Relaxed structures: SnS2

A uniaxial stress strained SnS2 along [111]. Positive strain is tensile. The atoms and the rest of the lattice relaxed, so that the only stress is the imposed one.

SnS2 (Fd-3m), -1.6% uniaxial strain along [111], relaxed in PBEsol (VASP):
{"group": "R-3m", "cell": {"a": 7.343, "c": 17.648}, "sites": [["S", "6c", 0, 0, 0.2504], ["S", "18h", 0.0039, 0.502, 0.2501], ["Sn", "3b", 0, 0, 0.5], ["Sn", "9e", 0, 0.5, 0]]}

SnS2 (Fd-3m), -0.8% uniaxial strain along [111], relaxed in PBEsol (VASP):
{"group": "R-3m", "cell": {"a": 7.332, "c": 17.791}, "sites": [["S", "6c", 0, 0, 0.251], ["S", "18h", 0.0041, 0.502, 0.2503], ["Sn", "3b", 0, 0, 0.5], ["Sn", "9e", 0, 0.5, 0]]}

SnS2 (Fd-3m), +0.8% uniaxial strain along [111], relaxed in PBEsol (VASP):
{"group": "R-3m", "cell": {"a": 7.312, "c": 18.078}, "sites": [["S", "6c", 0, 0, 0.2478], ["S", "18h", 0.0045, 0.5023, 0.7507], ["Sn", "3a", 0, 0, 0], ["Sn", "9d", 0, 0.5, 0.5]]}

SnS2 (Fd-3m), +1.6% uniaxial strain along [111], relaxed in PBEsol (VASP):
{"group": "R-3m", "cell": {"a": 7.303, "c": 18.222}, "sites": [["S", "6c", 0, 0, 0.2528], ["S", "18h", 0.0047, 0.5024, 0.2509], ["Sn", "3b", 0, 0, 0.5], ["Sn", "9e", 0, 0.5, 0]]}

SnS2 (Fd-3m), +1.6% uniaxial strain along [111], other dimensions held, relaxed in PBEsol (VASP):
{"group": "R-3m", "cell": {"a": 7.322, "c": 18.222}, "sites": [["S", "6c", 0, 0, 0.2471], ["S", "18h", 0.0055, 0.5027, 0.751], ["Sn", "3a", 0, 0, 0], ["Sn", "9d", 0, 0.5, 0.5]]}
